VGe2Sb (R3m)

The starting structure is that of SiGe (F-43m), with Si replaced by equal parts of Sb and V in one ordered arrangement.

Method
We optimised the atoms and lattice with plane-wave PBEsol in Quantum ESPRESSO, keeping the symmetry. For comparison we relaxed it with the machine-learned potential PET-MAD-S 1.6.

Computing times, on virtual CPUs of a shared server
Method | k-points | One run
PBEsol (Quantum ESPRESSO) | 13×13×13 | 78 s on 6 CPUs
PET-MAD-S 1.6 | n/a | under 1 s on 1 CPU
One run is the wall time to compute the 4-atom cell from scratch, at fixed geometry with those k-points, plus any analysis of its bands, orbitals and charges, which differs between methods.

The density of states is a broadened average over interpolated bands, and can be 20% or more from the value at the Fermi level itself. The Fermi velocity is from interpolated bands, which at times puts it 10 to 20% too low.

Properties
Formation energy (eV/atom): PBEsol gives 0.167, PET-MAD-S 1.6 gives 0.258
Volume per atom (Å³): PBEsol gives 19.15, PET-MAD-S 1.6 gives 19.76
Bulk modulus (GPa): PET-MAD-S 1.6 gives 54
Density of states at E_F (states/eV per atom): PBEsol gives 0.75
Mean Fermi velocity (10⁵ m/s): PBEsol gives 2.5

It has no band gap in PBEsol, and the states at the Fermi level are mainly V d.

Stability
At 0 K, PET-MAD-S 1.6 finds a vibration that is very soft or unstable. In PBEsol it is unstable against its elements.

Structure
data_VGe2Sb
_symmetry_space_group_name_H-M 'R3m'
_symmetry_Int_Tables_number 160
_cell_length_a 3.633
_cell_length_b 3.633
_cell_length_c 20.096
_cell_angle_alpha 90
_cell_angle_beta 90
_cell_angle_gamma 120
loop_
_atom_site_label
_atom_site_fract_x
_atom_site_fract_y
_atom_site_fract_z
V1 0 0 0.0521
Ge1 0 0 0.3161
Ge2 0 0 0.9114
Sb1 0 0 0.4705